Relaxed structures from a DFT study of B on O's site in ZnInGaO4 (R3m)

They can include metastable forms and reference structures, such as a clean host or a free molecule. Learned potentials proposed many of the starting structures, and made any amorphous part.

A periodic cell (BGa25In25O99Zn25, charge +5), relaxed in r2SCAN:
175
Lattice="-8.2766 -4.7785 8.5883 0 9.557 8.5883 -8.2766 4.7785 -8.5883" pbc="T T T"
B -8.48 4.935 -7.762
Ga -10.207 3.684 -5.951
Ga -6.384 3.686 -5.987
Ga -8.291 7.01 -5.948
O -9.846 3.851 -4.165
O -6.69 3.859 -4.192
O -8.262 6.594 -4.167
In -13.25 1.931 -3.001
In -9.92 1.891 -3.008
In -6.621 1.891 -2.999
In -3.305 1.905 -3.045
In -11.613 4.796 -3.02
In -4.948 4.782 -2.997
In -6.598 7.642 -3.01
In -9.963 7.652 -3.021
In -8.3 10.504 -3.008
In -8.272 4.772 -2.921
O -11.559 2.871 -1.983
O -8.274 2.855 -1.973
O -4.982 2.872 -1.991
O -9.938 5.734 -1.984
O -6.612 5.733 -1.973
O -8.268 8.569 -1.986
Zn -3.388 0.07 0.002
Zn -12.708 0.237 -0.007
Zn -8.262 2.855 0.031
Zn -4.999 2.884 0.001
Zn -1.749 2.898 0.001
Zn -14.744 2.993 -0.003
Zn -11.488 2.955 -0.003
Zn -9.937 5.73 0.011
Zn -6.608 5.717 0.03
Zn -8.304 8.453 -0.008
Zn -6.555 10.862 -0.025
Zn -9.974 11.212 -0.018
O -9.935 1.881 0.546
O -6.61 1.885 0.549
O -8.283 4.778 0.53
O -4.938 4.779 0.549
O -6.597 7.655 0.546
O -3.329 1.923 0.595
O -13.19 1.977 0.567
O -11.611 4.813 0.557
O -9.977 7.641 0.556
O -8.303 10.419 0.559
O -13.16 -0.049 2.319
O -6.543 11.424 2.308
O -14.883 2.942 2.409
O -9.99 11.427 2.377
Ga -11.481 -1 2.536
Ga -8.261 -0.971 2.546
Ga -5.042 -0.972 2.539
O -9.887 -0.003 2.519
O -6.638 0 2.529
O -3.408 -0.011 2.508
Ga -13.215 1.918 2.535
Ga -9.917 1.908 2.531
Ga -6.628 1.911 2.528
Ga -3.345 1.926 2.544
O -11.572 2.869 2.504
O -8.277 2.866 2.473
O -4.982 2.874 2.518
O -1.696 2.95 2.504
Ga -11.577 4.782 2.533
Ga -8.275 4.775 2.522
Ga -4.97 4.781 2.527
Ga -1.681 4.85 2.537
Ga -14.876 4.863 2.532
O -9.928 5.73 2.496
O -6.623 5.73 2.472
O -3.321 5.746 2.532
O -13.227 5.753 2.528
Ga -13.232 7.639 2.486
Ga -9.932 7.632 2.533
Ga -6.613 7.631 2.531
Ga -3.291 7.638 2.546
O -11.596 8.577 2.526
O -8.273 8.583 2.503
O -4.944 8.56 2.519
Ga -4.881 10.441 2.535
Ga -11.65 10.452 2.532
Ga -8.271 10.483 2.527
O -13.284 1.874 4.438
O -8.271 10.567 4.43
O -11.607 -0.956 4.473
O -8.277 -0.985 4.508
O -4.969 -0.969 4.505
O -9.934 1.901 4.469
O -6.632 1.905 4.468
O -3.288 1.895 4.467
O -14.903 4.807 4.514
O -11.595 4.776 4.473
O -8.275 4.775 4.457
O -4.97 4.786 4.467
O -1.648 4.78 4.502
O -13.211 7.627 4.483
O -6.616 7.649 4.468
O -9.938 7.651 4.472
O -3.287 7.658 4.508
O -11.612 10.504 4.51
O -4.982 10.526 4.471
In -9.924 -0.003 5.55
In -6.636 0.008 5.548
In -11.571 2.867 5.522
In -8.282 2.868 5.532
In -4.985 2.875 5.512
In -9.917 5.724 5.53
In -6.628 5.734 5.533
In -3.328 5.738 5.542
In -8.272 8.584 5.519
In -4.962 8.592 5.549
In -8.277 -2.87 5.599
In -13.217 5.733 5.56
In -11.576 8.58 5.562
In -1.654 8.6 5.6
O -11.585 0.966 6.597
O -8.282 0.957 6.601
O -4.975 0.969 6.601
O -13.241 3.822 6.605
O -9.936 3.822 6.592
O -6.626 3.823 6.575
O -3.328 3.82 6.6
O -11.59 6.689 6.599
O -8.28 6.69 6.592
O -4.971 6.689 6.599
O -6.633 9.546 6.595
O -9.932 9.552 6.604
O -9.93 -1.931 6.656
O -6.633 -1.929 6.681
O -1.648 6.701 6.679
O -3.295 9.561 6.657
O -14.913 6.833 6.752
O -13.374 9.494 6.755
Zn -15.05 8.68 7.657
Zn -8.284 0.98 8.546
Zn -9.912 3.82 8.545
Zn -6.64 3.832 8.504
Zn -11.491 6.63 8.546
Zn -8.269 6.674 8.545
Zn -4.998 6.683 8.546
Zn -11.56 0.938 8.566
Zn -4.969 1.001 8.553
Zn -13.149 3.686 8.569
Zn -3.358 3.787 8.553
Zn -9.777 9.539 8.569
Zn -6.595 9.54 8.566
O -9.902 -0.009 9.147
O -6.623 0.056 9.145
O -8.25 2.879 9.141
O -13.101 5.627 9.136
O -6.624 5.702 9.141
O -3.375 5.692 9.142
O -11.432 8.527 9.136
O -4.944 8.578 9.145
O -11.516 2.825 9.154
O -5.02 2.891 9.152
O -9.882 5.703 9.153
O -8.209 8.559 9.152
O -8.424 -3.241 9.425
O -1.38 9.002 9.465
O -15.548 9.005 9.565
O -8.278 0.953 11.092
Ga -8.316 2.852 11.057
O -9.93 3.822 11.114
Ga -9.899 5.713 11.126
Ga -6.63 5.774 11.057
O -11.547 6.663 11.118
O -8.278 6.686 11.115
O -4.967 6.69 11.089
O -6.64 3.832 11.26
O -8.363 2.783 13.045
O -6.592 5.849 13.045
O -9.905 5.716 13.108
In -6.672 3.851 13.616
O -8.159 4.708 15.169

A periodic cell (BGa9In9O35Zn9, charge +5), relaxed in r2SCAN:
63
Lattice="-4.966 -8.6013 0 4.966 -8.6013 0 -1.6553 -4.7785 8.5883" pbc="T T T"
Zn -3.211 -5.757 0.014
Zn -1.606 -3.004 0.012
O 1.794 -6.771 0.439
O 1.632 -12.436 0.529
O -1.705 -12.182 0.591
O -0.221 -9.644 0.593
O -1.605 -6.727 0.572
O 0.064 -3.85 0.563
B -4.742 -8.702 0.746
O -3.542 -9.41 0.807
O 0.208 -15.911 0.861
O 3.967 -9.355 0.881
O -1.597 -14.3 2.288
O 1.654 -8.666 2.288
O 1.706 -14.312 2.43
O 3.314 -11.511 2.393
O 0.092 -5.783 2.424
Ga 1.664 -12.427 2.52
Ga -1.587 -6.69 2.54
Ga 1.726 -6.728 2.512
Ga 0.037 -3.874 2.529
Ga 0.045 -15.091 2.607
Ga -1.626 -12.414 2.559
O -3.28 -11.502 2.564
O 0.023 -11.483 2.591
Ga 3.168 -9.683 2.6
Ga 0.01 -9.59 2.563
O -1.601 -8.606 2.566
Ga -3.05 -9.701 2.715
O -1.565 -18.13 4.419
O 0.02 -15.386 4.422
O -3.238 -15.332 4.421
O -4.955 -12.465 4.47
O -1.637 -12.504 4.501
O 1.697 -12.442 4.478
O -3.375 -9.515 4.5
O 0.081 -9.534 4.505
O -1.61 -6.679 4.482
In 1.708 -14.373 5.513
In 0.011 -11.476 5.453
In 3.371 -11.491 5.507
In -1.648 -14.371 5.563
In -3.303 -11.506 5.593
In -1.616 -8.586 5.6
In 1.691 -8.588 5.559
In 0.02 -5.743 5.551
In 0.028 -17.219 5.699
O -1.644 -16.255 6.595
O -3.318 -13.425 6.636
O -1.629 -10.527 6.576
O 0.041 -7.613 6.638
O 0.118 -13.372 6.71
O -4.975 -10.554 6.654
O 1.704 -10.626 6.715
O -3.283 -7.617 6.662
O -1.753 -4.717 6.755
Zn 1.813 -12.5 7.867
Zn -1.636 -16.266 8.548
Zn -0.543 -13.307 8.543
Zn -1.668 -10.512 8.546
Zn 1.282 -10.06 8.53
Zn -3.434 -13.354 8.572
Zn -0.094 -7.52 8.571

A periodic cell (BGa9In9O35Zn9, charge +4, atomic moments summing to 0.6 μB), relaxed in r2SCAN:
63
Lattice="-4.966 -8.6013 0 4.966 -8.6013 0 -1.6553 -4.7785 8.5883" pbc="T T T"
Zn -0.017 -11.409 0.028
Zn -1.665 -8.529 0.017
Zn 1.619 -8.511 0.019
Zn 3.335 -5.837 0.023
Zn -3.335 -5.821 0.075
Zn 1.821 -3.32 0.057
Zn -1.779 -3.228 0.114
O 0.018 -3.845 0.547
B 0.001 -16.965 0.616
O -1.495 -12.561 0.625
O 1.512 -12.524 0.602
O -0.019 -9.52 0.551
O -1.642 -6.646 0.613
O 1.645 -6.633 0.605
O 0.002 -15.582 0.702
O -3.767 -9.108 0.709
O 3.778 -9.105 0.715
O -3.257 -11.403 2.328
O 3.278 -11.402 2.287
O 1.677 -8.609 2.405
O -1.625 -14.337 2.547
O 1.631 -14.314 2.549
Ga 0.007 -9.532 2.542
O -1.669 -8.612 2.454
Ga 0.012 -3.766 2.532
Ga -1.616 -12.419 2.603
Ga 1.617 -12.391 2.569
O -0.006 -11.418 2.584
Ga -3.278 -9.543 2.633
Ga 3.28 -9.542 2.63
Ga -1.651 -6.671 2.559
Ga 1.667 -6.674 2.566
O 0.009 -5.686 2.633
Ga 0.001 -15.211 2.734
O -4.967 -12.272 4.448
O -1.572 -18.114 4.489
O -3.285 -15.316 4.514
O -1.693 -12.407 4.526
O 1.712 -12.348 4.49
O -3.391 -9.483 4.518
O 0.04 -9.462 4.51
O -1.679 -6.704 4.497
O 0.017 -15.351 4.593
In 0.031 -5.652 5.36
In 1.645 -14.252 5.499
In 0.007 -11.423 5.541
In -1.645 -8.589 5.521
In -3.321 -11.443 5.632
In 3.326 -11.443 5.637
In 1.678 -8.57 5.599
In -0.002 -17.177 5.733
In -1.678 -14.299 5.655
O 0.028 -13.343 6.647
O -1.658 -10.454 6.601
O -1.622 -4.827 6.627
O -1.673 -16.221 6.664
O -3.385 -13.367 6.652
O -4.975 -10.491 6.711
O 1.671 -10.475 6.656
O -3.178 -7.508 6.814
O -0.11 -7.508 6.783
Zn -1.575 -6.432 7.755
Zn -1.656 -10.564 8.551

A periodic cell (BGa9In9O35Zn9, charge +5), relaxed in HSE06:
63
Lattice="-4.966 -8.6013 0 4.966 -8.6013 0 -1.6553 -4.7785 8.5883" pbc="T T T"
Zn 1.529 -8.541 0.009
Zn -3.257 -5.722 0.039
Zn 3.209 -5.66 0.008
Zn -1.659 -2.993 0.03
Zn -3.273 -11.624 0.147
Zn -1.516 -8.56 0.13
B 4.432 -8.259 0.157
O -1.593 -12.43 0.622
O 1.621 -12.428 0.588
O 0.028 -9.608 0.617
O -1.632 -6.676 0.612
O 1.615 -6.663 0.557
O -0.002 -3.862 0.612
O -0.062 -15.721 0.787
O -3.209 -9.609 0.752
O 3.705 -9.215 0.825
O -1.652 -14.309 2.444
O 1.62 -14.303 2.436
O 3.259 -11.44 2.406
O 1.631 -8.618 2.43
Ga -1.696 -6.678 2.541
Ga 1.69 -6.711 2.468
Ga -0.035 -3.788 2.539
Ga -0.019 -15.118 2.633
Ga -1.633 -12.441 2.616
Ga 1.634 -12.409 2.575
O -3.294 -11.553 2.585
Ga -3.065 -9.697 2.608
Ga 0.025 -9.567 2.614
Ga 3.162 -9.611 2.628
O -1.574 -8.571 2.601
O 0 -11.468 2.694
O 0.006 -5.737 2.687
O -1.584 -18.104 4.447
O -3.161 -15.381 4.413
O -0.009 -15.382 4.45
O -3.424 -9.493 4.421
O -5.088 -12.347 4.516
O -1.772 -6.618 4.532
O -1.718 -12.477 4.582
O 1.718 -12.459 4.593
O 0.017 -9.479 4.582
In 0.099 -5.782 4.934
In -1.694 -14.343 5.635
In 1.568 -14.33 5.637
In -3.373 -11.463 5.588
In -0.036 -11.447 5.551
In 3.263 -11.394 5.636
In -1.687 -8.552 5.586
In 1.641 -8.566 5.638
In -0.017 -17.196 5.658
O -1.682 -16.231 6.622
O -3.572 -13.435 6.65
O -1.728 -10.472 6.571
O -0.051 -13.384 6.651
O -5.016 -10.52 6.671
O 1.633 -10.466 6.651
O -3.331 -7.601 6.674
O -0.082 -7.409 6.664
O 2.988 -13.179 7.354
Zn -5.293 -14.177 7.49
Zn -1.685 -10.503 8.522
Zn -1.649 -16.251 8.583

A periodic cell (BGa9In9O35Zn9, charge +4, net moment 1 μB), relaxed in HSE06:
63
Lattice="-4.966 -8.6013 0 4.966 -8.6013 0 -1.6553 -4.7785 8.5883" pbc="T T T"
Zn 0.008 -11.473 0.032
Zn 1.581 -8.558 0.036
B 4.38 -8.252 0.012
Zn 3.232 -5.687 0.034
Zn -3.29 -5.737 0.076
Zn -1.649 -2.913 0.075
Zn -3.268 -11.614 0.167
Zn -1.508 -8.568 0.161
O -0.13 -15.703 0.631
O -1.595 -12.442 0.633
O 1.639 -12.424 0.608
O 0.046 -9.6 0.631
O 3.607 -9.211 0.636
O -1.632 -6.679 0.611
O 1.602 -6.658 0.564
O 0.003 -3.856 0.611
O -3.213 -9.612 0.723
O 1.567 -14.353 2.409
O -1.619 -14.343 2.446
O 3.281 -11.379 2.395
O 1.678 -8.627 2.444
Ga -1.72 -6.691 2.538
Ga 1.707 -6.718 2.468
Ga -0.032 -3.765 2.538
Ga -0.036 -15.305 2.646
Ga -1.63 -12.452 2.621
Ga 1.636 -12.413 2.575
O -3.295 -11.523 2.589
Ga -3.178 -9.633 2.619
Ga 0.037 -9.564 2.62
Ga 3.305 -9.515 2.64
O -1.599 -8.587 2.593
O -0.002 -11.466 2.696
O 0 -5.735 2.69
O -3.159 -15.378 4.419
O -1.607 -18.113 4.515
O -0.015 -15.353 4.521
O -5.085 -12.352 4.516
O -3.397 -9.506 4.489
O -1.775 -6.623 4.522
O -1.723 -12.477 4.577
O 1.722 -12.461 4.558
O 0.013 -9.473 4.577
In 0.093 -5.786 4.916
In -1.685 -14.339 5.65
In 1.573 -14.324 5.64
In -3.371 -11.463 5.605
In -0.034 -11.448 5.551
In 3.261 -11.4 5.637
In -1.689 -8.552 5.605
In 1.644 -8.573 5.648
In -0.016 -17.193 5.693
O -1.712 -10.48 6.585
O -1.693 -16.226 6.661
O -3.553 -13.435 6.654
O -0.047 -13.361 6.661
O -5.016 -10.527 6.701
O 1.617 -10.48 6.661
O -3.322 -7.594 6.705
O -0.073 -7.413 6.657
O 3.009 -13.2 7.207
Zn -5.262 -14.172 7.473
Zn -1.686 -10.5 8.536

A periodic cell (BGa9In9O35Zn9, charge +3), relaxed in HSE06:
63
Lattice="-4.966 -8.6013 0 4.966 -8.6013 0 -1.6553 -4.7785 8.5883" pbc="T T T"
Zn 0.015 -5.734 0.007
Zn -0.084 -11.411 0.053
Zn -3.315 -5.876 0.135
Zn -1.528 -2.781 0.134
O 1.681 -12.432 0.272
O 1.667 -6.689 0.539
O -0.069 -15.382 0.578
O -1.697 -12.428 0.561
O -3.243 -9.587 0.565
O -0.011 -9.507 0.562
O 3.36 -9.442 0.573
O -1.609 -6.78 0.623
O 0.108 -3.805 0.624
B -2.827 -9.826 1.864
Ga -0.069 -15.143 2.443
O 1.63 -14.272 2.371
O 0.046 -11.486 2.395
O 3.249 -11.465 2.372
Ga 3.161 -9.556 2.442
O -1.697 -14.25 2.527
Ga 1.652 -12.414 2.531
Ga -1.657 -12.345 2.525
O -3.144 -11.053 2.462
Ga -0.06 -9.582 2.525
O -1.924 -8.936 2.463
O 1.571 -8.596 2.527
Ga -1.69 -6.705 2.507
Ga 1.632 -6.669 2.487
O -0.021 -5.715 2.527
Ga 0.002 -3.774 2.508
Ga 0.19 -17.309 3.703
O -1.505 -18.127 4.399
O 0.055 -15.43 4.391
O -3.278 -15.303 4.433
O -1.667 -12.369 4.443
O -4.904 -12.331 4.375
O -0.047 -9.563 4.443
O -1.698 -6.778 4.375
O 1.678 -12.431 4.457
O -3.583 -9.392 4.89
In 0.019 -5.737 5.407
In -1.641 -14.347 5.455
In 1.671 -14.342 5.512
In -0.001 -11.461 5.534
In 3.329 -11.467 5.513
In 1.68 -8.597 5.457
In -3.307 -11.453 5.558
In -1.66 -8.601 5.558
O -3.312 -13.393 6.501
O -0.006 -13.413 6.527
O 1.684 -10.48 6.529
O 0.018 -7.625 6.501
O -1.593 -4.806 6.504
In 0.097 -17.252 6.574
O -1.692 -16.216 6.62
O -1.663 -10.499 6.614
O -5.016 -10.724 6.757
O -3.147 -7.486 6.756
Zn -3.22 -13.35 8.412
Zn 0.027 -7.725 8.413
Zn -0.018 -13.353 8.509
Zn 1.63 -10.5 8.51
Zn -1.638 -4.782 8.452

A periodic cell (BGa9In9O35Zn9, charge +1), relaxed in HSE06:
63
Lattice="-4.966 -8.6013 0 4.966 -8.6013 0 -1.6553 -4.7785 8.5883" pbc="T T T"
Zn -1.562 -2.905 0.007
Zn -1.638 -14.324 0.058
Zn -0.063 -11.395 0.096
Zn -3.273 -5.8 0.134
O 3.359 -9.531 0.38
O -0.015 -15.323 0.51
O -3.284 -9.498 0.452
O 1.649 -6.691 0.523
O 0.067 -3.841 0.534
O -1.681 -12.411 0.57
O -0.013 -9.485 0.589
O -1.575 -6.744 0.58
Ga 3.347 -9.616 2.224
O 3.213 -11.56 2.298
Ga -3.381 -9.229 2.349
O 1.729 -14.216 2.384
O 0.067 -11.484 2.415
Ga 0.207 -15.473 2.539
O -1.583 -14.356 2.512
Ga -1.682 -12.412 2.503
O -3.309 -11.339 2.496
Ga 0.046 -9.551 2.539
O 1.735 -8.654 2.497
Ga -1.595 -6.687 2.517
Ga 1.728 -6.702 2.494
O 0.065 -5.716 2.531
Ga 0.038 -3.789 2.496
Ga 1.647 -12.413 2.732
O -1.608 -8.635 2.71
B -0.46 -18.108 3.909
O -4.117 -9.552 4.281
O -3.301 -15.337 4.44
O -5.051 -12.365 4.436
O -1.651 -12.346 4.432
O -1.661 -6.654 4.445
O 0.03 -15.326 4.508
O 0.085 -9.566 4.504
O 1.675 -12.371 4.586
O -1.435 -18.093 4.86
In -1.632 -14.328 5.399
In 0.029 -5.712 5.446
In 1.63 -14.359 5.528
In -3.353 -11.481 5.457
In -1.54 -8.521 5.502
In -0.018 -11.437 5.597
In 1.655 -8.549 5.622
In 3.31 -11.519 5.758
In -0.032 -17.183 6.374
O -3.291 -13.367 6.488
O -1.763 -10.415 6.477
O -1.646 -4.858 6.548
O -0.028 -13.359 6.565
O 1.652 -10.467 6.641
O -3.156 -7.657 6.569
O 0.012 -7.58 6.596
O -1.789 -16.088 6.679
O -4.889 -10.694 6.719
Zn -3.266 -13.362 8.441
Zn -0.037 -13.355 8.519
Zn -6.569 -13.334 8.464
Zn -1.645 -10.506 8.536
O -0.008 -17.185 8.584
Zn -4.945 -16.206 8.583

A periodic cell (BGa9In9O35Zn9, charge +2, net moment 1 μB), relaxed in HSE06:
63
Lattice="-4.966 -8.6013 0 4.966 -8.6013 0 -1.6553 -4.7785 8.5883" pbc="T T T"
Zn -1.71 -8.543 0.027
Zn 1.687 -8.53 0.041
Zn 3.336 -5.832 0.04
Zn -0.021 -11.411 0.07
Zn -3.34 -5.822 0.091
Zn 1.782 -3.227 0.107
Zn -1.755 -3.149 0.16
B -0.004 -16.949 0.478
O -0.005 -15.579 0.532
O -3.779 -9.093 0.526
O 3.781 -9.098 0.503
O -1.541 -12.546 0.647
O 1.538 -12.514 0.612
O -0.012 -9.495 0.571
O -1.643 -6.656 0.618
O 1.649 -6.644 0.619
O 0.014 -3.863 0.577
O 3.283 -11.356 2.316
O -3.276 -11.339 2.352
O 1.748 -8.634 2.435
Ga -0.001 -9.519 2.545
O -1.746 -8.64 2.456
Ga 0.013 -3.747 2.54
O -1.57 -14.385 2.563
O 1.584 -14.35 2.563
Ga -1.624 -12.426 2.616
Ga 1.616 -12.399 2.573
O -0.013 -11.415 2.57
Ga -1.679 -6.691 2.557
Ga 1.697 -6.692 2.57
Ga 3.46 -9.47 2.69
Ga -3.481 -9.435 2.684
O 0.015 -5.699 2.65
Ga 0.015 -15.423 2.779
O -4.957 -12.263 4.45
O -3.278 -15.318 4.528
O -1.695 -12.411 4.53
O 1.682 -12.335 4.487
O 0.024 -9.454 4.514
O -1.686 -6.73 4.49
O -1.603 -18.112 4.585
O -3.388 -9.477 4.605
O -0.006 -15.339 4.672
In 0.03 -5.649 5.309
In 1.625 -14.246 5.469
In -3.321 -11.433 5.636
In -0.002 -11.421 5.562
In 3.314 -11.427 5.636
In -1.654 -8.592 5.55
In 1.666 -8.573 5.622
In -1.675 -14.295 5.691
In -0.013 -17.178 5.791
O -1.617 -4.82 6.478
O -3.381 -13.361 6.635
O -1.651 -10.474 6.618
O -1.697 -16.212 6.705
O 0.02 -13.324 6.651
O -4.974 -10.506 6.72
O 1.645 -10.477 6.661
O -3.164 -7.485 6.83
O -0.117 -7.504 6.785
Zn -1.591 -6.38 7.664
Zn -1.653 -10.563 8.578

A periodic cell (BGa9In9O35Zn9, charge -1), relaxed in HSE06:
63
Lattice="-4.966 -8.6013 0 4.966 -8.6013 0 -1.6553 -4.7785 8.5883" pbc="T T T"
Zn -3.355 -11.354 0.008
Zn -1.678 -8.619 0.005
Zn 0.011 -5.733 0.042
O -0.037 -15.122 0.143
Zn 3.363 -11.354 0.065
O -1.7 -12.328 0.52
O 1.676 -12.329 0.498
O -3.383 -9.468 0.531
O 0.02 -9.523 0.527
O 3.366 -9.451 0.546
O 1.662 -6.729 0.541
O -1.645 -6.699 0.552
O 0.018 -3.811 0.572
Ga -0.043 -15.139 1.98
O -1.689 -14.205 2.417
O 1.663 -14.213 2.397
Ga -1.7 -12.333 2.509
Ga 1.696 -12.338 2.509
O -3.319 -11.366 2.534
O -0.001 -11.447 2.487
O 3.329 -11.376 2.497
Ga 0.005 -9.538 2.527
O -1.619 -8.616 2.48
Ga -1.69 -6.703 2.504
Ga 1.686 -6.703 2.498
O 0.007 -5.73 2.498
Ga 0.008 -3.771 2.546
Ga 3.429 -9.37 2.64
O 1.631 -8.613 2.556
Ga -3.405 -9.374 2.663
B 0.023 -16.676 3.119
O 0.019 -15.813 4.425
O -1.672 -6.748 4.44
O -3.289 -15.328 4.451
O -4.962 -12.464 4.482
O -1.639 -12.506 4.472
O 1.641 -12.492 4.462
O -0.024 -9.6 4.492
O -1.69 -18.275 4.677
O -3.226 -9.667 4.683
In 1.641 -14.46 5.442
In -1.653 -14.453 5.497
In -0.013 -11.542 5.51
In 1.636 -8.66 5.532
In 0.002 -5.777 5.492
In -3.267 -11.568 5.58
In 3.28 -11.548 5.6
In -1.636 -8.67 5.62
In 0.018 -17.379 5.802
O 0.006 -13.55 6.502
O -1.681 -4.868 6.523
O -1.686 -16.284 6.628
O -3.297 -13.473 6.592
O 1.551 -10.578 6.58
O 0 -7.655 6.593
O -4.918 -10.681 6.661
O -1.595 -10.616 6.67
O -3.274 -7.655 6.666
Zn 0.027 -13.409 8.532
Zn 3.306 -13.321 8.469
Zn 1.498 -10.377 8.494
Zn -1.674 -16.197 8.587
Zn -4.854 -10.415 8.585

A periodic cell (BGa9In9O35Zn9, net moment 1 μB), relaxed in HSE06:
63
Lattice="-4.966 -8.6013 0 4.966 -8.6013 0 -1.6553 -4.7785 8.5883" pbc="T T T"
Zn -0.023 -11.408 0.014
Zn -1.693 -8.612 0.026
Zn 0.014 -5.742 0.017
O -0.031 -15.12 0.137
Zn 3.37 -11.363 0.068
O -1.703 -12.324 0.523
O 1.675 -12.327 0.495
O 1.67 -6.72 0.538
O -3.408 -9.475 0.6
O 0.017 -9.504 0.55
O 3.391 -9.45 0.606
O -1.642 -6.696 0.56
O 0.018 -3.823 0.575
Ga -0.029 -15.087 1.962
O -1.675 -14.214 2.419
O 1.661 -14.215 2.397
Ga -1.687 -12.344 2.511
Ga 1.68 -12.343 2.51
O -0.003 -11.439 2.486
O 3.331 -11.415 2.502
Ga 0.003 -9.521 2.531
O -1.668 -8.619 2.497
Ga -1.685 -6.7 2.508
Ga 1.696 -6.701 2.499
O 0.012 -5.753 2.512
Ga 0.008 -3.816 2.542
O -3.323 -11.411 2.552
Ga -3.414 -9.479 2.646
Ga 3.435 -9.474 2.644
O 1.677 -8.615 2.565
B 0.021 -16.603 3.162
O 0.027 -15.866 4.406
O -1.688 -6.731 4.443
O -3.273 -15.307 4.458
O -4.969 -12.462 4.481
O -1.639 -12.501 4.481
O 1.635 -12.484 4.464
O -0.025 -9.577 4.478
O -1.666 -18.249 4.631
O -3.263 -9.635 4.631
In 1.657 -14.424 5.478
In -0.014 -11.524 5.507
In 1.64 -8.638 5.512
In -0.003 -5.77 5.489
In -1.687 -14.407 5.562
In -3.279 -11.552 5.557
In 3.283 -11.534 5.584
In -1.646 -8.652 5.592
In 0.014 -17.362 5.851
O 0.009 -13.54 6.523
O -1.674 -4.849 6.539
O -1.684 -16.267 6.63
O -3.326 -13.449 6.618
O -4.921 -10.672 6.649
O -1.616 -10.59 6.64
O 1.567 -10.552 6.554
O -0.006 -7.644 6.588
O -3.277 -7.639 6.665
Zn 3.308 -13.31 8.471
Zn 1.501 -10.367 8.473
Zn -5.016 -16.145 8.582
Zn 0.039 -13.404 8.559
Zn -4.839 -10.412 8.575

A periodic cell (BGa9In9O35Zn9, charge +5), relaxed in DD-RSH-CAM:
63
Lattice="-4.966 -8.6013 0 4.966 -8.6013 0 -1.6553 -4.7785 8.5883" pbc="T T T"
Zn 1.535 -8.537 0.009
Zn -3.249 -5.721 0.035
Zn 3.208 -5.666 0.008
Zn -1.656 -3.002 0.024
Zn -1.516 -8.562 0.147
Zn -3.273 -11.622 0.164
B 4.432 -8.255 0.176
O -1.593 -12.438 0.629
O 1.625 -12.43 0.591
O 0.036 -9.604 0.623
O -1.632 -6.673 0.625
O 1.615 -6.664 0.571
O -0.005 -3.864 0.626
O -0.077 -15.718 0.8
O -3.189 -9.622 0.755
O 3.7 -9.198 0.841
O 1.618 -14.299 2.44
O 3.255 -11.439 2.411
O 1.627 -8.618 2.442
O -1.656 -14.306 2.454
Ga -1.696 -6.677 2.545
Ga 1.69 -6.712 2.475
Ga -0.037 -3.789 2.543
Ga -0.022 -15.1 2.635
Ga -1.634 -12.442 2.616
Ga 1.634 -12.409 2.572
O -3.292 -11.555 2.576
Ga -3.048 -9.708 2.609
Ga 0.025 -9.567 2.614
Ga 3.146 -9.617 2.631
O -1.571 -8.572 2.591
O 0.001 -11.469 2.682
O 0.005 -5.738 2.692
O -1.589 -18.106 4.445
O -3.165 -15.379 4.412
O -0.011 -15.376 4.446
O -3.416 -9.498 4.417
O -5.088 -12.349 4.512
O -1.77 -6.618 4.528
O -1.718 -12.476 4.578
O 1.719 -12.459 4.595
O 0.015 -9.48 4.578
In 0.1 -5.783 4.928
In -0.038 -11.446 5.543
In -0.019 -17.195 5.642
In -1.696 -14.343 5.626
In 1.561 -14.333 5.626
In -3.371 -11.465 5.583
In 3.261 -11.387 5.627
In -1.685 -8.553 5.581
In 1.639 -8.563 5.63
O -1.682 -16.231 6.608
O -3.581 -13.434 6.642
O -0.054 -13.384 6.638
O -1.726 -10.474 6.568
O 1.631 -10.463 6.638
O -5.013 -10.517 6.652
O -3.332 -7.606 6.654
O -0.088 -7.403 6.656
O 2.996 -13.181 7.384
Zn -5.284 -14.18 7.497
Zn -1.684 -10.505 8.529
Zn -1.65 -16.252 8.582

A periodic cell (BGa9In9O35Zn9, charge +4, net moment 1 μB), relaxed in DD-RSH-CAM:
63
Lattice="-4.966 -8.6013 0 4.966 -8.6013 0 -1.6553 -4.7785 8.5883" pbc="T T T"
Zn 0.009 -11.474 0.025
Zn 1.584 -8.553 0.033
B 4.37 -8.247 0.016
Zn 3.231 -5.693 0.031
Zn -3.277 -5.729 0.063
Zn -1.649 -2.926 0.061
Zn -3.266 -11.617 0.182
Zn -1.506 -8.568 0.179
O -0.158 -15.7 0.633
O -1.592 -12.451 0.641
O 1.641 -12.425 0.613
O 0.055 -9.598 0.64
O 3.591 -9.189 0.64
O -1.635 -6.674 0.628
O 1.604 -6.659 0.585
O -0.004 -3.854 0.628
O -3.184 -9.631 0.724
O 1.566 -14.347 2.414
O 3.275 -11.381 2.403
O -1.623 -14.339 2.465
O 1.672 -8.626 2.465
Ga -1.722 -6.69 2.547
Ga 1.706 -6.719 2.482
Ga -0.034 -3.764 2.546
Ga -0.037 -15.283 2.643
Ga -1.628 -12.454 2.625
Ga 1.637 -12.414 2.575
O -3.289 -11.528 2.579
Ga -3.16 -9.643 2.618
Ga 0.039 -9.565 2.625
Ga 3.285 -9.525 2.639
O -1.593 -8.589 2.581
O 0 -11.468 2.681
O -0.002 -5.733 2.693
O -3.163 -15.376 4.425
O -1.613 -18.116 4.509
O -0.015 -15.347 4.513
O -5.084 -12.35 4.517
O -3.386 -9.512 4.483
O -1.776 -6.624 4.522
O -1.721 -12.475 4.581
O 1.725 -12.463 4.568
O 0.011 -9.475 4.581
In 0.095 -5.787 4.911
In -0.038 -11.447 5.55
In -1.684 -14.343 5.639
In 1.563 -14.33 5.634
In -3.366 -11.459 5.601
In 3.261 -11.39 5.632
In -1.69 -8.557 5.602
In 1.648 -8.571 5.638
In -0.017 -17.193 5.663
O -1.688 -16.228 6.643
O -3.557 -13.43 6.643
O -0.05 -13.36 6.649
O -1.71 -10.481 6.59
O 1.614 -10.477 6.648
O -0.079 -7.409 6.645
O -5.012 -10.522 6.677
O -3.325 -7.601 6.681
O 3.012 -13.202 7.234
Zn -5.252 -14.175 7.477
Zn -1.685 -10.5 8.549
